Relaxed structures: LaIr2SnGe

In LaIr2SnGe, one Ir atom in 12 (5-fold site) was replaced by Co or Pt. All runs used one cell of 30 atoms, in which the atoms and the lattice relaxed.

LaIr2SnGe (Cmme), relaxed in r2SCAN:
{"group": "Cmme", "cell": {"a": 6.254, "b": 6.256, "c": 10.454}, "sites": [["Ge", "4b", 0.25, 0, 0.5], ["Ir", "4a", 0.25, 0, 0], ["Ir", "4g", 0, 0.25, 0.3883], ["La", "4g", 0, 0.25, 0.7343], ["Sn", "4g", 0, 0.25, 0.1369]]}

LaIr2SnGe (Cmme), relaxed in PBEsol:
{"group": "Cmme", "cell": {"a": 6.2, "b": 6.201, "c": 10.426}, "sites": [["Ge", "4b", 0.25, 0, 0.5], ["Ir", "4a", 0.25, 0, 0], ["Ir", "4g", 0, 0.25, 0.3878], ["La", "4g", 0, 0.25, 0.7349], ["Sn", "4g", 0, 0.25, 0.138]]}

LaIr2SnGe (Cmme), relaxed in r2SCAN+rVV10:
{"group": "Cmme", "cell": {"a": 6.23, "b": 6.232, "c": 10.421}, "sites": [["Ge", "4b", 0.25, 0, 0.5], ["Ir", "4a", 0.25, 0, 0], ["Ir", "4g", 0, 0.25, 0.3881], ["La", "4g", 0, 0.25, 0.7349], ["Sn", "4g", 0, 0.25, 0.1372]]}

LaIr2SnGe (started in Cmme), relaxed in HSE06:
{"group": "P4/nmm", "origin": 2, "cell": {"a": 4.406, "c": 10.43}, "sites": [["Ge", "2b", 0.25, 0.75, 0.5], ["Ir", "2a", 0.25, 0.75, 0], ["Ir", "2c", 0.25, 0.25, 0.3882], ["La", "2c", 0.25, 0.25, 0.7342], ["Sn", "2c", 0.25, 0.25, 0.1367]]}

Co substituting for Ir (5-fold site) in LaIr2SnGe (Cmme), 1 in 12, relaxed in r2SCAN:
{"group": "Cmm2", "cell": {"a": 6.229, "b": 18.74, "c": 10.395}, "sites": [["Co", "2a", 0, 0, 0.6111], ["Ge", "4c", 0.25, 0.25, 0.5005], ["Ge", "8f", 0.2394, 0.0789, 0.507], ["Ir", "2b", 0, 0.5, 0.3876], ["Ir", "4c", 0.25, 0.25, 0.9977], ["Ir", "4e", 0, 0.1656, 0.3897], ["Ir", "4e", 0, 0.3352, 0.6084], ["Ir", "8f", 0.2445, 0.0828, 0.9984], ["La", "2a", 0, 0, 0.261], ["La", "2b", 0, 0.5, 0.7355], ["La", "4e", 0, 0.168, 0.7343], ["La", "4e", 0, 0.3361, 0.2689], ["Sn", "2a", 0, 0, 0.8525], ["Sn", "2b", 0, 0.5, 0.1336], ["Sn", "4e", 0, 0.1679, 0.1373], ["Sn", "4e", 0, 0.3344, 0.8619]]}

Co substituting for Ir (5-fold site) in LaIr2SnGe (Cmme), 1 in 12, relaxed in PBEsol:
{"group": "Cmm2", "cell": {"a": 6.181, "b": 18.568, "c": 10.361}, "sites": [["Co", "2a", 0, 0, 0.6102], ["Ge", "4c", 0.25, 0.25, 0.5007], ["Ge", "8f", 0.2399, 0.0793, 0.5071], ["Ir", "2b", 0, 0.5, 0.3875], ["Ir", "4c", 0.25, 0.25, 0.9977], ["Ir", "4e", 0, 0.1656, 0.3892], ["Ir", "4e", 0, 0.3352, 0.6095], ["Ir", "8f", 0.2429, 0.0822, 0.9981], ["La", "2a", 0, 0, 0.2617], ["La", "2b", 0, 0.5, 0.7356], ["La", "4e", 0, 0.1684, 0.7352], ["La", "4e", 0, 0.336, 0.2679], ["Sn", "2a", 0, 0, 0.8489], ["Sn", "2b", 0, 0.5, 0.135], ["Sn", "4e", 0, 0.1677, 0.1383], ["Sn", "4e", 0, 0.335, 0.8616]]}

Co substituting for Ir (5-fold site) in LaIr2SnGe (Cmme), 1 in 12, relaxed in r2SCAN+rVV10:
{"group": "Cmm2", "cell": {"a": 6.205, "b": 18.665, "c": 10.364}, "sites": [["Co", "2a", 0, 0, 0.6122], ["Ge", "4c", 0.25, 0.25, 0.5005], ["Ge", "8f", 0.2387, 0.0787, 0.5071], ["Ir", "2b", 0, 0.5, 0.3875], ["Ir", "4c", 0.25, 0.25, 0.9975], ["Ir", "4e", 0, 0.1655, 0.3895], ["Ir", "4e", 0, 0.3355, 0.6082], ["Ir", "8f", 0.2448, 0.0829, 0.9984], ["La", "2a", 0, 0, 0.2602], ["La", "2b", 0, 0.5, 0.7361], ["La", "4e", 0, 0.1679, 0.7347], ["La", "4e", 0, 0.3362, 0.2684], ["Sn", "2a", 0, 0, 0.8526], ["Sn", "2b", 0, 0.5, 0.1339], ["Sn", "4e", 0, 0.168, 0.1376], ["Sn", "4e", 0, 0.3344, 0.8612]]}

Co substituting for Ir (5-fold site) in LaIr2SnGe (Cmme), 1 in 12, relaxed in HSE06:
{"group": "Cmm2", "cell": {"a": 6.195, "b": 18.703, "c": 10.364}, "sites": [["Co", "2a", 0, 0, 0.613], ["Ge", "4c", 0.25, 0.25, 0.5], ["Ge", "8f", 0.239, 0.0783, 0.5076], ["Ir", "2b", 0, 0.5, 0.3875], ["Ir", "4c", 0.25, 0.25, 0.9976], ["Ir", "4e", 0, 0.165, 0.39], ["Ir", "4e", 0, 0.3351, 0.6073], ["Ir", "8f", 0.246, 0.0833, 0.9983], ["La", "2a", 0, 0, 0.2608], ["La", "2b", 0, 0.5, 0.7357], ["La", "4e", 0, 0.1675, 0.7338], ["La", "4e", 0, 0.3362, 0.2687], ["Sn", "2a", 0, 0, 0.8548], ["Sn", "2b", 0, 0.5, 0.1334], ["Sn", "4e", 0, 0.168, 0.1373], ["Sn", "4e", 0, 0.3339, 0.8608]]}

Pt substituting for Ir (5-fold site) in LaIr2SnGe (Cmme), 1 in 12, relaxed in r2SCAN:
{"group": "Cmm2", "cell": {"a": 6.271, "b": 18.766, "c": 10.454}, "sites": [["Ge", "4c", 0.25, 0.25, 0.4994], ["Ge", "8f", 0.2464, 0.415, 0.4984], ["Ir", "2b", 0, 0.5, 0.3901], ["Ir", "4c", 0.25, 0.25, 0.0001], ["Ir", "4e", 0, 0.1662, 0.388], ["Ir", "4e", 0, 0.3329, 0.6125], ["Ir", "8f", 0.2486, 0.4168, 0.0004], ["La", "2a", 0, 0, 0.2681], ["La", "2b", 0, 0.5, 0.7335], ["La", "4e", 0, 0.1675, 0.7337], ["La", "4e", 0, 0.3323, 0.2647], ["Pt", "2a", 0, 0, 0.6117], ["Sn", "2a", 0, 0, 0.8663], ["Sn", "2b", 0, 0.5, 0.1386], ["Sn", "4e", 0, 0.1662, 0.1365], ["Sn", "4e", 0, 0.3335, 0.8635]]}

Pt substituting for Ir (5-fold site) in LaIr2SnGe (Cmme), 1 in 12, relaxed in PBEsol:
{"group": "Cmm2", "cell": {"a": 6.218, "b": 18.604, "c": 10.419}, "sites": [["Ge", "4c", 0.25, 0.25, 0.4994], ["Ge", "8f", 0.2472, 0.4151, 0.4988], ["Ir", "2b", 0, 0.5, 0.3899], ["Ir", "4c", 0.25, 0.25, 0.9999], ["Ir", "4e", 0, 0.1664, 0.3872], ["Ir", "4e", 0, 0.3328, 0.6129], ["Ir", "8f", 0.2486, 0.417, 0.0004], ["La", "2a", 0, 0, 0.2674], ["La", "2b", 0, 0.5, 0.734], ["La", "4e", 0, 0.1676, 0.7346], ["La", "4e", 0, 0.3324, 0.2641], ["Pt", "2a", 0, 0, 0.6121], ["Sn", "2a", 0, 0, 0.8643], ["Sn", "2b", 0, 0.5, 0.1401], ["Sn", "4e", 0, 0.1662, 0.1374], ["Sn", "4e", 0, 0.3336, 0.8623]]}

Pt substituting for Ir (5-fold site) in LaIr2SnGe (Cmme), 1 in 12, relaxed in r2SCAN+rVV10:
{"group": "Cmm2", "cell": {"a": 6.247, "b": 18.695, "c": 10.419}, "sites": [["Ge", "4c", 0.25, 0.25, 0.4994], ["Ge", "8f", 0.2467, 0.415, 0.4985], ["Ir", "2b", 0, 0.5, 0.39], ["Ir", "4c", 0.25, 0.25, 0.0001], ["Ir", "4e", 0, 0.1663, 0.3878], ["Ir", "4e", 0, 0.3329, 0.6126], ["Ir", "8f", 0.2488, 0.4168, 0.0004], ["La", "2a", 0, 0, 0.2674], ["La", "2b", 0, 0.5, 0.734], ["La", "4e", 0, 0.1675, 0.7343], ["La", "4e", 0, 0.3324, 0.2642], ["Pt", "2a", 0, 0, 0.6118], ["Sn", "2a", 0, 0, 0.8656], ["Sn", "2b", 0, 0.5, 0.139], ["Sn", "4e", 0, 0.1662, 0.1368], ["Sn", "4e", 0, 0.3336, 0.8631]]}

Pt substituting for Ir (5-fold site) in LaIr2SnGe (Cmme), 1 in 12, relaxed in HSE06:
{"group": "Cmm2", "cell": {"a": 6.25, "b": 18.685, "c": 10.43}, "sites": [["Ge", "4c", 0.25, 0.25, 0.4996], ["Ge", "8f", 0.246, 0.4148, 0.498], ["Ir", "2b", 0, 0.5, 0.39], ["Ir", "4c", 0.25, 0.25, 0.0003], ["Ir", "4e", 0, 0.1663, 0.3879], ["Ir", "4e", 0, 0.333, 0.613], ["Ir", "8f", 0.249, 0.4169, 0.0004], ["La", "2a", 0, 0, 0.2686], ["La", "2b", 0, 0.5, 0.7332], ["La", "4e", 0, 0.1677, 0.7335], ["La", "4e", 0, 0.3322, 0.2648], ["Pt", "2a", 0, 0, 0.6112], ["Sn", "2a", 0, 0, 0.8661], ["Sn", "2b", 0, 0.5, 0.1386], ["Sn", "4e", 0, 0.1661, 0.1365], ["Sn", "4e", 0, 0.3337, 0.864]]}
